Relaxed structures: BaPt2Zn4

In BaPt2Zn4, one Pt atom in 8 was replaced by Pd, Ir or Au. All runs used one cell of 28 atoms, in which the atoms and the lattice relaxed.

BaPt2Zn4 (P42/mnm), relaxed in PBEsol:
{"group": "P4_2/mnm", "cell": {"a": 7.863, "c": 4.082}, "sites": [["Ba", "2a", 0, 0, 0], ["Pt", "4f", 0.2258, 0.7742, 0.5], ["Zn", "8i", 0.0861, 0.3509, 0.5]]}

BaPt2Zn4 (P42/mnm), relaxed in r2SCAN+SOC:
{"group": "P4_2/mnm", "cell": {"a": 7.94, "c": 4.096}, "sites": [["Ba", "2a", 0, 0, 0], ["Pt", "4f", 0.2263, 0.7737, 0.5], ["Zn", "8i", 0.0856, 0.3504, 0.5]]}

BaPt2Zn4 (P42/mnm), relaxed in HSE06:
{"group": "P4_2/mnm", "cell": {"a": 7.972, "c": 4.159}, "sites": [["Ba", "2a", 0, 0, 0], ["Pt", "4f", 0.2259, 0.7741, 0.5], ["Zn", "8i", 0.0877, 0.3487, 0.5]]}

Pd substituting for Pt in BaPt2Zn4 (P42/mnm), 1 in 8, relaxed in r2SCAN:
{"group": "Imm2", "cell": {"a": 8.203, "b": 11.239, "c": 11.221}, "sites": [["Ba", "2a", 0, 0, 0.0007], ["Ba", "2b", 0, 0.5, 0.5006], ["Ba", "4c", 0.2495, 0.5, 0.0002], ["Pd", "2a", 0, 0, 0.2725], ["Pt", "2a", 0, 0, 0.7263], ["Pt", "2b", 0, 0.5, 0.2265], ["Pt", "2b", 0, 0.5, 0.7737], ["Pt", "8e", 0.2499, 0.2735, 0.4998], ["Zn", "4d", 0, 0.2177, 0.6322], ["Zn", "4d", 0, 0.2204, 0.3659], ["Zn", "4d", 0, 0.2802, 0.1339], ["Zn", "4d", 0, 0.2815, 0.8675], ["Zn", "8e", 0.2491, 0.3667, 0.7187], ["Zn", "8e", 0.25, 0.1323, 0.7816]]}

Pd substituting for Pt in BaPt2Zn4 (P42/mnm), 1 in 8, relaxed in PBEsol:
{"group": "Imm2", "cell": {"a": 8.16, "b": 11.126, "c": 11.114}, "sites": [["Ba", "2a", 0, 0, 0.0006], ["Ba", "2b", 0, 0.5, 0.5005], ["Ba", "4c", 0.2496, 0.5, 0.0003], ["Pd", "2a", 0, 0, 0.2733], ["Pt", "2a", 0, 0, 0.7258], ["Pt", "2b", 0, 0.5, 0.2258], ["Pt", "2b", 0, 0.5, 0.7743], ["Pt", "8e", 0.2498, 0.2741, 0.4999], ["Zn", "4d", 0, 0.2179, 0.6322], ["Zn", "4d", 0, 0.22, 0.3662], ["Zn", "4d", 0, 0.2804, 0.1334], ["Zn", "4d", 0, 0.2815, 0.8677], ["Zn", "8e", 0.2496, 0.3672, 0.7187], ["Zn", "8e", 0.25, 0.3678, 0.2815]]}

Pd substituting for Pt in BaPt2Zn4 (P42/mnm), 1 in 8, relaxed in HSE06:
{"group": "Imm2", "cell": {"a": 8.319, "b": 11.289, "c": 11.268}, "sites": [["Ba", "2a", 0, 0, 0.0004], ["Ba", "2b", 0, 0.5, 0.5007], ["Ba", "4c", 0.249, 0.5, 0.0004], ["Pd", "2a", 0, 0, 0.2733], ["Pt", "2a", 0, 0, 0.7255], ["Pt", "2b", 0, 0.5, 0.2263], ["Pt", "2b", 0, 0.5, 0.7741], ["Pt", "8e", 0.2498, 0.2261, 0.9998], ["Zn", "4d", 0, 0.2172, 0.6296], ["Zn", "4d", 0, 0.2209, 0.3683], ["Zn", "4d", 0, 0.2803, 0.132], ["Zn", "4d", 0, 0.2819, 0.8697], ["Zn", "8e", 0.2487, 0.3687, 0.7184], ["Zn", "8e", 0.2499, 0.1302, 0.7817]]}

Ir substituting for Pt in BaPt2Zn4 (P42/mnm), 1 in 8, relaxed in r2SCAN:
{"group": "Imm2", "cell": {"a": 8.16, "b": 11.232, "c": 11.258}, "sites": [["Ba", "2a", 0, 0, 0.0012], ["Ba", "2b", 0, 0.5, 0.4992], ["Ba", "4c", 0.2481, 0, 0.4991], ["Ir", "2a", 0, 0, 0.2711], ["Pt", "2a", 0, 0, 0.7264], ["Pt", "2b", 0, 0.5, 0.2251], ["Pt", "2b", 0, 0.5, 0.7744], ["Pt", "8e", 0.249, 0.2743, 0.4999], ["Zn", "4d", 0, 0.2127, 0.3675], ["Zn", "4d", 0, 0.2201, 0.6346], ["Zn", "4d", 0, 0.2807, 0.1332], ["Zn", "4d", 0, 0.2813, 0.8676], ["Zn", "8e", 0.2476, 0.1313, 0.2178], ["Zn", "8e", 0.2496, 0.367, 0.282]]}

Ir substituting for Pt in BaPt2Zn4 (P42/mnm), 1 in 8, relaxed in PBEsol:
{"group": "Imm2", "cell": {"a": 8.117, "b": 11.129, "c": 11.144}, "sites": [["Ba", "2a", 0, 0, 0.0013], ["Ba", "2b", 0, 0.5, 0.4992], ["Ba", "4c", 0.248, 0, 0.4988], ["Ir", "2a", 0, 0, 0.2723], ["Pt", "2a", 0, 0, 0.7255], ["Pt", "2b", 0, 0.5, 0.2241], ["Pt", "2b", 0, 0.5, 0.775], ["Pt", "8e", 0.2491, 0.2751, 0.4999], ["Zn", "4d", 0, 0.2133, 0.368], ["Zn", "4d", 0, 0.2198, 0.6342], ["Zn", "4d", 0, 0.2806, 0.1331], ["Zn", "4d", 0, 0.2814, 0.8678], ["Zn", "8e", 0.2479, 0.1313, 0.2179], ["Zn", "8e", 0.2496, 0.3673, 0.2819]]}

Ir substituting for Pt in BaPt2Zn4 (P42/mnm), 1 in 8, relaxed in HSE06:
{"group": "Imm2", "cell": {"a": 8.273, "b": 11.275, "c": 11.293}, "sites": [["Ba", "2a", 0, 0, 0.0016], ["Ba", "2b", 0, 0.5, 0.4991], ["Ba", "4c", 0.2477, 0, 0.4987], ["Ir", "2a", 0, 0, 0.2716], ["Pt", "2a", 0, 0, 0.7258], ["Pt", "2b", 0, 0.5, 0.2244], ["Pt", "2b", 0, 0.5, 0.775], ["Pt", "8e", 0.2489, 0.2749, 0.4999], ["Zn", "4d", 0, 0.2122, 0.3695], ["Zn", "4d", 0, 0.2202, 0.6326], ["Zn", "4d", 0, 0.2808, 0.1311], ["Zn", "4d", 0, 0.2812, 0.8697], ["Zn", "8e", 0.2471, 0.1292, 0.218], ["Zn", "8e", 0.2495, 0.3691, 0.282]]}

Au substituting for Pt in BaPt2Zn4 (P42/mnm), 1 in 8, relaxed in r2SCAN:
{"group": "Imm2", "cell": {"a": 8.195, "b": 11.288, "c": 11.28}, "sites": [["Au", "2a", 0, 0, 0.2761], ["Ba", "2a", 0, 0, 0.9971], ["Ba", "2b", 0, 0.5, 0.5018], ["Ba", "4c", 0.2456, 0.5, 0.0018], ["Pt", "2a", 0, 0, 0.7252], ["Pt", "2b", 0, 0.5, 0.2281], ["Pt", "2b", 0, 0.5, 0.7739], ["Pt", "8e", 0.248, 0.2264, 0], ["Zn", "4d", 0, 0.2155, 0.63], ["Zn", "4d", 0, 0.2252, 0.3682], ["Zn", "4d", 0, 0.2815, 0.8661], ["Zn", "4d", 0, 0.2818, 0.1342], ["Zn", "8e", 0.2446, 0.3639, 0.7173], ["Zn", "8e", 0.2495, 0.1327, 0.782]]}

Au substituting for Pt in BaPt2Zn4 (P42/mnm), 1 in 8, relaxed in PBEsol:
{"group": "Imm2", "cell": {"a": 8.166, "b": 11.16, "c": 11.163}, "sites": [["Au", "2a", 0, 0, 0.7233], ["Ba", "2a", 0, 0, 0.003], ["Ba", "2b", 0, 0.5, 0.4982], ["Ba", "4c", 0.2453, 0.5, 0.998], ["Pt", "2a", 0, 0, 0.2752], ["Pt", "2b", 0, 0.5, 0.2255], ["Pt", "2b", 0, 0.5, 0.772], ["Pt", "8e", 0.2481, 0.2261, 0.0001], ["Zn", "4d", 0, 0.216, 0.3703], ["Zn", "4d", 0, 0.225, 0.6317], ["Zn", "4d", 0, 0.2813, 0.1338], ["Zn", "4d", 0, 0.2818, 0.8663], ["Zn", "8e", 0.2453, 0.3647, 0.2824], ["Zn", "8e", 0.2494, 0.1325, 0.2182]]}

Au substituting for Pt in BaPt2Zn4 (P42/mnm), 1 in 8, relaxed in r2SCAN+SOC:
{"group": "Imm2", "cell": {"a": 8.208, "b": 11.265, "c": 11.255}, "sites": [["Au", "2a", 0, 0, 0.2761], ["Ba", "2a", 0, 0, 0.9972], ["Ba", "2b", 0, 0.5, 0.5017], ["Ba", "4c", 0.2457, 0.5, 0.0018], ["Pt", "2a", 0, 0, 0.7253], ["Pt", "2b", 0, 0.5, 0.2283], ["Pt", "2b", 0, 0.5, 0.7738], ["Pt", "8e", 0.2481, 0.2266, 0], ["Zn", "4d", 0, 0.2154, 0.6297], ["Zn", "4d", 0, 0.2248, 0.3686], ["Zn", "4d", 0, 0.2818, 0.8665], ["Zn", "4d", 0, 0.2822, 0.1337], ["Zn", "8e", 0.2449, 0.3646, 0.7172], ["Zn", "8e", 0.2495, 0.1324, 0.7821]]}

Au substituting for Pt in BaPt2Zn4 (P42/mnm), 1 in 8, relaxed in HSE06:
{"group": "Imm2", "cell": {"a": 8.353, "b": 11.304, "c": 11.297}, "sites": [["Au", "2a", 0, 0, 0.2766], ["Ba", "2a", 0, 0, 0.9968], ["Ba", "2b", 0, 0.5, 0.502], ["Ba", "4c", 0.2451, 0.5, 0.002], ["Pt", "2a", 0, 0, 0.725], ["Pt", "2b", 0, 0.5, 0.2282], ["Pt", "2b", 0, 0.5, 0.7744], ["Pt", "8e", 0.2482, 0.2263, 0.9999], ["Zn", "4d", 0, 0.2154, 0.6276], ["Zn", "4d", 0, 0.2258, 0.3708], ["Zn", "4d", 0, 0.2813, 0.8687], ["Zn", "4d", 0, 0.2817, 0.1315], ["Zn", "8e", 0.2437, 0.3664, 0.7172], ["Zn", "8e", 0.2495, 0.1303, 0.7818]]}
